Relaxed structures: SrTeO3

In SrTeO3, one Te atom in 8 was replaced by Ga, Se or Bi. All runs used one cell of 40 atoms, in which the atoms and the lattice relaxed.

SrTeO3 (P21/c), relaxed in HSE06:
{"group": "P2_1/c", "cell": {"a": 6.839, "b": 7.246, "c": 8.701, "beta": 126.21}, "sites": [["O", "4e", 0.09, 0.6861, 0.9822], ["O", "4e", 0.2187, 0.029, 0.9312], ["O", "4e", 0.3973, 0.5843, 0.815], ["Sr", "4e", 0.1431, 0.1264, 0.3722], ["Te", "4e", 0.3673, 0.6667, 0.5996]]}

Ga substituting for Te in SrTeO3 (P21/c), 1 in 8, spin-polarized, relaxed in HSE06:
40
Lattice="-5.0566 -0.1063 6.9987 6.8833 7.3416 0.0601 -6.6413 7.1149 -0.1059" pbc="T T T"
O -0.539 9.414 0.148
O 0.934 12.161 0.107
O -1.7 6.961 0.44
O 5.064 7.14 0.5
Te 2.185 6.075 0.587
Te -4.606 5.958 0.652
Sr -1.425 11.698 0.764
Sr -1.42 4.539 0.856
O -3.347 2.862 1.321
O -3.938 10.417 1.405
O -5.425 6.717 2.143
O 1.401 6.761 2.125
Sr -7.588 7.908 2.447
Sr -0.757 7.953 2.622
Te 2.504 9.711 2.846
O -0.072 3.239 2.865
Te -4.668 9.774 2.97
O -0.575 10.486 3.036
O -1.668 5.681 3.191
O -1.644 13.005 3.217
O -3.136 1.328 3.716
O -3.265 8.696 3.672
O -4.207 3.812 3.934
Ga -0.879 4.391 4.107
Te -7.287 4.612 4.084
O -4.484 11.106 4.223
Sr -4.007 6.304 4.305
Sr 2.732 6.398 4.428
O -6.107 7.753 4.732
O 0.686 7.737 4.779
O -1.363 11.485 5.663
O -1.148 3.947 5.776
Sr -3.377 2.648 6.148
Sr -3.292 9.869 6.149
Te -6.93 8.311 6.304
Te -0.151 8.428 6.287
O -9.865 7.186 6.385
O -2.993 7.387 6.393
O -4.239 4.98 6.777
O -5.697 2.166 6.953

Ga substituting for Te in SrTeO3 (P21/c), 1 in 8, spin-polarized, relaxed in PBEsol:
40
Lattice="-4.9055 -0.0512 6.8402 6.7475 7.2296 0.1648 -6.5786 7.0695 -0.1465" pbc="T T T"
O 0.845 12.104 0.045
O -0.653 2.185 0.056
O -0.56 9.316 0.273
O -1.749 6.87 0.413
Te -4.495 5.912 0.597
Te 2.174 5.954 0.636
O 4.824 6.996 0.598
Sr -1.444 11.579 0.844
Sr -1.421 4.468 0.864
O -3.426 2.873 1.222
O -3.868 10.305 1.345
O -5.338 6.713 2.093
O 1.38 6.669 2.184
Sr -0.948 0.833 2.447
Sr -0.777 7.897 2.587
O -0.089 3.212 2.765
Te 2.328 9.541 2.891
Te -4.617 9.606 2.918
O -0.441 10.436 3.011
O -1.653 5.633 3.16
O -1.664 12.89 3.209
O -3.117 8.627 3.624
O -3.072 1.355 3.656
O -4.287 3.792 3.88
Te -7.067 4.696 3.972
Ga -0.767 4.368 4.056
Sr -3.893 6.254 4.249
O -4.508 10.974 4.185
Sr 2.689 6.294 4.476
O -5.91 7.861 4.568
O 0.676 7.686 4.723
O -1.058 3.927 5.736
O -1.251 11.372 5.676
Sr -3.302 2.657 6.008
Sr -3.235 9.808 6.055
O -9.547 7.231 6.171
Te -6.82 8.344 6.163
Te -0.204 8.382 6.233
O -2.842 7.352 6.275
O -4.144 4.968 6.612

Ga substituting for Te in SrTeO3 (P21/c), 1 in 8, spin-polarized, relaxed in r2SCAN:
40
Lattice="-5.0437 -0.0679 6.9724 6.8135 7.3161 0.0621 -6.6147 7.1279 -0.0593" pbc="T T T"
O 0.89 12.167 0.095
O -0.56 9.423 0.246
O -1.679 6.943 0.398
O 4.987 7.097 0.473
Te 2.144 6.042 0.629
Te -4.587 5.971 0.719
Sr -1.451 11.705 0.841
Sr -1.428 4.534 0.865
O -3.337 2.831 1.317
O -3.907 10.415 1.424
O -5.465 6.707 2.202
O 1.317 6.682 2.174
Sr -7.6 7.981 2.442
Sr -0.807 7.98 2.616
O -0.113 3.279 2.82
Te 2.407 9.668 2.841
Te -4.662 9.744 2.986
O -0.581 10.522 3.09
O -1.713 5.707 3.197
O -1.686 13.036 3.251
O -3.149 1.329 3.733
O -3.224 8.682 3.665
O -4.24 3.82 3.912
Ga -0.88 4.417 4.087
Te -7.236 4.691 4.132
Sr -3.997 6.307 4.334
O -4.49 11.076 4.254
Sr 2.678 6.356 4.466
O 0.671 7.77 4.742
O -6.017 7.906 4.709
O -1.405 11.529 5.711
O -1.151 3.973 5.76
Sr -3.386 2.666 6.112
Te -0.212 8.443 6.242
Sr -3.317 9.883 6.17
Te -6.913 8.38 6.288
O -9.819 7.263 6.439
O -3.038 7.423 6.431
O -4.249 4.987 6.731
O -5.691 2.189 6.964

Se substituting for Te in SrTeO3 (P21/c), 1 in 8, relaxed in HSE06:
40
Lattice="-5.1635 0.0059 6.9683 6.8395 7.2346 0.0408 -6.8276 7.2229 -0.0194" pbc="T T T"
O -0.687 9.497 0.138
O -0.698 2.277 0.17
O -1.845 7.022 0.513
O 4.991 7.031 0.53
Te -4.832 6.023 0.688
Te 2.024 6.034 0.696
Sr -1.62 4.538 0.918
Sr -1.614 11.763 0.878
O -3.666 10.246 1.247
O -3.65 2.996 1.282
O -5.754 6.621 2.187
O 1.138 6.663 2.2
Sr -7.785 8.14 2.609
Sr -0.91 8.122 2.639
Te 2.257 9.638 2.818
Te -4.561 9.65 2.767
O -0.742 10.631 3.025
O -0.783 3.456 3.123
O -1.827 5.81 3.416
O -1.877 13.121 3.387
O -3.3 1.346 3.623
O -3.286 8.538 3.557
O -4.451 3.828 3.954
O -4.364 11.046 3.96
Te -7.423 4.818 4.163
Se -0.706 4.772 4.176
Sr -4.226 6.309 4.379
Sr 2.565 6.3 4.407
O -6.25 7.825 4.782
O 0.614 7.886 4.818
O -1.487 4.267 5.588
O -1.47 11.458 5.726
Sr -3.535 2.698 6.065
Sr -3.508 9.939 6.092
Te -7.149 8.44 6.289
Te -0.309 8.462 6.325
O -10.136 7.441 6.47
O -3.285 7.45 6.472
O -4.445 4.975 6.853
O -4.44 12.193 6.863

Se substituting for Te in SrTeO3 (P21/c), 1 in 8, relaxed in PBEsol:
40
Lattice="-5.0368 0.0113 6.8559 6.7252 7.173 0.085 -6.7246 7.1721 -0.061" pbc="T T T"
O -0.673 2.248 0.21
O -0.672 9.406 0.181
O -1.905 6.955 0.522
Te -4.696 5.947 0.642
O 4.828 6.963 0.577
Te 2.051 5.961 0.697
Sr -1.576 4.504 0.916
Sr -1.577 11.674 0.887
O -3.602 2.968 1.211
O -3.618 10.157 1.177
O -5.636 6.576 2.152
O 1.15 6.626 2.205
Sr -7.667 8.085 2.511
Sr -0.901 8.067 2.583
Te -4.534 9.551 2.713
Te 2.174 9.532 2.807
O -0.644 10.539 2.97
O -0.683 3.413 3.068
O -1.788 5.764 3.332
O -1.85 13.006 3.294
O -3.209 8.489 3.547
O -3.216 1.348 3.601
O -4.425 3.816 3.899
O -4.351 10.981 3.899
Te -7.226 4.82 4.064
Se -0.622 4.758 4.121
Sr -4.121 6.262 4.324
Sr 2.555 6.248 4.393
O -6.145 7.768 4.664
O 0.614 7.833 4.741
O -1.41 4.24 5.553
O -1.401 11.375 5.686
Sr -3.461 2.677 5.955
Sr -3.439 9.861 5.975
Te -7.062 8.408 6.182
O -9.855 7.398 6.306
O -3.109 7.405 6.349
Te -0.329 8.431 6.258
O -4.345 4.955 6.708
O -4.347 12.111 6.717

Se substituting for Te in SrTeO3 (P21/c), 1 in 8, relaxed in r2SCAN:
40
Lattice="-5.1815 0.0097 6.9739 6.7835 7.2207 -0.0144 -6.7854 7.2219 0.0335" pbc="T T T"
O -0.692 2.292 0.19
O -0.69 9.499 0.168
O 4.95 7.016 0.45
O -1.843 7.009 0.484
Te 2.003 6.011 0.713
Te -4.802 6.004 0.758
Sr -1.6 4.551 0.944
Sr -1.607 11.768 0.903
O -3.626 10.204 1.24
O -3.59 2.952 1.275
O -5.781 6.579 2.244
O 1.053 6.606 2.203
Sr -0.947 8.133 2.613
Sr -7.772 8.158 2.638
Te -4.571 9.626 2.75
Te 2.205 9.609 2.744
O -0.777 10.618 3.053
O -0.802 3.45 3.153
O -1.844 5.827 3.405
O -1.91 13.123 3.369
O -3.307 1.328 3.643
O -3.299 8.519 3.579
O -4.441 3.833 3.925
O -4.381 11.041 3.935
Te -7.403 4.839 4.237
Se -0.728 4.787 4.196
Sr -4.22 6.29 4.406
Sr 2.511 6.273 4.383
O -6.205 7.868 4.781
O 0.605 7.917 4.763
O -1.547 4.299 5.606
O -1.555 11.486 5.737
Sr -3.574 2.681 6.042
Sr -3.557 9.913 6.066
Te -7.161 8.454 6.278
Te -0.371 8.469 6.258
O -3.322 7.45 6.505
O -10.124 7.444 6.553
O -4.47 4.956 6.827
O -4.474 12.164 6.843

Bi substituting for Te in SrTeO3 (P21/c), 1 in 8, spin-polarized, relaxed in HSE06:
40
Lattice="-5.1277 -0.0405 7.0047 6.8656 7.258 0.0466 -6.8137 7.2099 -0.0934" pbc="T T T"
O -0.676 9.495 0.126
O -1.831 7.017 0.394
Te -4.782 6.009 0.641
O 4.99 7.083 0.597
Te 2.024 6.021 0.713
Sr -1.615 4.507 0.823
Sr -1.578 11.772 0.875
O -3.639 2.95 1.263
O -3.676 10.312 1.328
O -5.667 6.611 2.162
O 1.103 6.575 2.239
Sr -7.72 8.096 2.521
Sr -0.94 8.12 2.558
O -0.613 3.323 2.78
Te -4.597 9.651 2.802
Te 2.345 9.652 2.848
O -0.615 10.601 3.026
O -1.938 5.932 3.201
O -1.78 13.08 3.331
O -3.241 1.33 3.659
O -3.255 8.69 3.689
O -4.34 3.824 3.961
O -4.599 11.092 3.997
Bi -0.507 4.827 4.111
Te -7.374 4.765 4.158
Sr -4.149 6.329 4.364
Sr 2.749 6.331 4.474
O -6.195 7.857 4.737
O 0.505 7.498 4.83
O -1.489 11.451 5.675
O -1.333 4.219 5.862
Sr -3.442 2.7 6.132
Sr -3.483 9.903 6.103
Te -0.297 8.341 6.294
Te -7.097 8.425 6.259
O -10.063 7.394 6.467
O -3.262 7.415 6.551
O -5.82 2.21 6.874
O -4.384 4.927 6.859
O -4.361 12.178 6.88

Bi substituting for Te in SrTeO3 (P21/c), 1 in 8, spin-polarized, relaxed in PBEsol:
40
Lattice="-4.9555 -0.041 6.8438 6.762 7.19 0.1372 -6.701 7.1327 -0.1771" pbc="T T T"
O -0.651 9.382 0.161
O -1.883 6.939 0.395
Te -4.624 5.916 0.565
Te 2.075 5.911 0.704
O 4.781 6.995 0.701
Sr -1.555 4.459 0.825
Sr -1.523 11.65 0.866
O -3.589 2.909 1.171
O -3.656 10.239 1.237
O -5.527 6.543 2.095
O 1.153 6.497 2.261
Sr -7.578 8.027 2.347
Sr -0.909 8.036 2.489
O -0.406 3.291 2.69
Te -4.563 9.513 2.723
Te 2.277 9.512 2.857
O -0.449 10.49 2.944
O -1.87 5.832 3.079
O -1.702 12.936 3.227
O -3.132 1.336 3.62
O -3.131 8.628 3.624
O -4.341 3.787 3.878
O -4.551 10.982 3.946
Te -7.121 4.756 3.989
Bi -0.341 4.836 4.04
Sr -3.998 6.26 4.273
Sr -3.908 13.399 4.311
O -6.052 7.784 4.559
O 0.509 7.388 4.76
O -1.343 11.334 5.613
O -1.22 4.184 5.789
Sr -3.315 2.683 5.976
Sr -3.353 9.811 5.959
Te -6.964 8.378 6.096
O -9.715 7.335 6.23
Te -0.291 8.287 6.236
O -3.013 7.352 6.392
O -4.242 4.912 6.646
O -4.198 12.086 6.691
O -5.63 2.13 6.783

Bi substituting for Te in SrTeO3 (P21/c), 1 in 8, spin-polarized, relaxed in r2SCAN:
40
Lattice="-5.1361 -0.0289 6.9948 6.8207 7.2528 0.0175 -6.7718 7.2073 -0.0424" pbc="T T T"
O -0.671 9.507 0.156
O -1.816 7.011 0.373
O 4.936 7.072 0.55
Te -4.754 5.996 0.707
Te 2.018 5.997 0.737
Sr -1.607 4.519 0.842
Sr -1.564 11.783 0.912
O -3.6 2.919 1.26
O -3.626 10.277 1.334
O -5.686 6.568 2.223
O 1.056 6.531 2.263
Sr -7.702 8.115 2.54
Sr -0.963 8.134 2.542
O -0.631 3.322 2.802
Te -4.587 9.625 2.801
Te 2.297 9.629 2.808
O -0.629 10.599 3.062
O -1.957 5.938 3.17
O -1.789 13.094 3.33
O -3.243 1.32 3.68
O -3.244 8.664 3.707
O -4.348 3.824 3.944
O -4.575 11.079 3.998
Bi -0.505 4.859 4.112
Te -7.339 4.789 4.213
Sr -4.13 6.309 4.394
Sr -4.053 13.519 4.422
O -6.136 7.901 4.728
O 0.484 7.528 4.783
O -1.545 11.49 5.692
O -1.406 4.287 5.862
Sr -3.454 2.702 6.108
Sr -3.506 9.897 6.095
Te -0.353 8.365 6.246
Te -7.09 8.451 6.239
O -10.044 7.418 6.539
O -3.282 7.427 6.582
O -4.4 4.927 6.839
O -5.827 2.23 6.894
O -4.381 12.18 6.863
